Relaxed structures: Sr2ScVO6

One point defect at a time was put into Sr2ScVO6: O vacancy (6-fold site); V-on-Sr antisite. The perfect cell has 30 atoms. Its lattice was held, and the atoms relaxed.

Sr2ScVO6 (I4/m), relaxed in PBEsol (VASP):
{"group": "I4/m", "cell": {"a": 5.525, "c": 7.908}, "sites": [["O", "4e", 0, 0, 0.2619], ["O", "8h", 0.2028, 0.2717, 0.5], ["Sc", "2a", 0, 0, 0], ["Sr", "4d", 0, 0.5, 0.25], ["V", "2b", 0, 0, 0.5]]}

A neutral O vacancy (6-fold site) in Sr2ScVO6 (I4/m), 30-atom cell, spin-polarized, relaxed in PBEsol (VASP):
29
Lattice="0 5.5251 0 5.5251 0 0 -2.7626 2.7626 -11.8617" pbc="T T T"
V -0.001 5.52 -11.812
O 1.407 6.77 -11.699
O -1.26 6.932 -11.648
Sr 0.028 2.74 -9.978
Sr 2.81 5.57 -9.981
O 0.034 5.294 -9.885
O 2.713 2.994 -9.829
V 2.77 2.785 -8.125
O -1.457 6.985 -7.972
Sc 0.019 5.491 -7.861
O 1.519 6.969 -7.85
O -1.475 4.001 -7.59
O 1.486 3.997 -7.556
Sr 0.007 2.732 -5.892
Sr 2.773 5.505 -5.9
O -0.051 5.725 -5.876
O 1.353 4.167 -4.257
O 4.183 4.143 -4.213
O 1.344 1.338 -3.973
V -0.005 5.495 -4.048
O 4.154 1.32 -3.916
Sc 2.75 2.781 -3.78
O 0.033 5.318 -2.148
Sr -0.035 2.726 -1.992
Sr 2.733 5.559 -2.002
O 2.727 2.995 -1.874
O 3.993 1.346 -0.171
O 1.337 1.524 -0.108
Sc -0.003 5.516 -0.127

A neutral V-on-Sr antisite in Sr2ScVO6 (I4/m), 30-atom cell, spin-polarized, relaxed in PBEsol (VASP):
30
Lattice="0 5.5251 0 5.5251 0 0 -2.7626 2.7626 -11.8617" pbc="T T T"
Sc 2.718 2.777 -11.756
O 0.893 4.039 -11.753
O -1.88 4.516 -11.199
Sr -0.026 2.743 -9.915
O -0.298 5.835 -9.934
O 2.823 7.402 -9.808
V -2.123 5.575 -9.449
O 1.926 4.47 -8.574
O -1.24 3.983 -8.238
V 2.768 2.766 -7.963
Sc 0.199 5.563 -7.891
O 1.156 1.846 -7.773
O -1.643 6.676 -7.784
O 2.806 3.006 -6.101
O 0.097 5.277 -5.903
Sr -0.054 2.757 -5.81
Sr 2.838 5.522 -5.833
O 1.322 1.297 -4.123
O 4.195 1.313 -4.123
Sc 2.739 2.756 -3.949
V 0.017 5.537 -3.878
O 1.282 4.189 -3.777
O 4.175 4.21 -3.782
Sr 2.775 5.514 -2.018
O -0.031 5.791 -2.015
O 2.541 2.492 -1.859
Sr 0.007 2.825 -1.901
O 1.481 4.282 -0.267
O 4.035 3.973 -0.175
V 2.72 2.815 -0.031
